La2Pt3Cd3 (Amm2)

La2Pt3Cd3 was derived from La2Pt3Hg3 (Amm2; itself made from Au3Cd by substitution) by replacing Hg by Cd.

Method
VASP relaxed the cell in r2SCAN, with PBE PAW potentials (Cd, La, Pt), a 450 eV cutoff, Gaussian smearing of 0.1 eV. A copy was also relaxed with PBEsol (GPAW), the machine-learned potential MACE-MPA-0 and LDA (VASP).

Computing times, on virtual CPUs of a shared Intel Xeon server
Method | k-points | One run
r2SCAN (VASP) | 8×7×7 | not given
PBEsol (GPAW) | 8×7×7 | 5.8 min on 8 CPUs
LDA (VASP) | 8×7×7 | not given
MACE-MPA-0 | n/a | under 1 s on 1 CPU
One run is the wall time to compute the 8-atom cell from scratch, at fixed geometry with those k-points, plus any analysis of its bands, orbitals and charges, which differs between methods.

The density of states is a broadened average over interpolated bands, and can be 20% or more from the value at the Fermi level itself.

Structure
data_La2Pt3Cd3
_symmetry_space_group_name_H-M 'Amm2'
_symmetry_Int_Tables_number 38
_cell_length_a 4.63
_cell_length_b 6.03
_cell_length_c 13.146
_cell_angle_alpha 90
_cell_angle_beta 90
_cell_angle_gamma 90
loop_
_atom_site_label
_atom_site_fract_x
_atom_site_fract_y
_atom_site_fract_z
La1 0.5 0 0.3179
La2 0 0 0.7324
Pt1 0 0.2398 0.4254
Pt2 0.5 0 0.8748
Cd1 0 0 0.1104
Cd2 0.5 0.2645 0.0569

Stability
At 0 K, MACE-MPA-0 finds a vibration that is very soft or unstable.

Properties
Method | Formation energy (eV/atom) | Volume per atom (Å³) | Bulk modulus (GPa) | Density of states at E_F (states/eV per atom)
r2SCAN | −0.701 | 22.94 | n/a | 0.55
PBEsol | −0.598 | 21.99 | n/a | 0.60
MACE-MPA-0 | −0.628 | 23.64 | 58 | n/a
LDA | −0.612 | 21.47 | n/a | 0.59

It has no band gap in r2SCAN.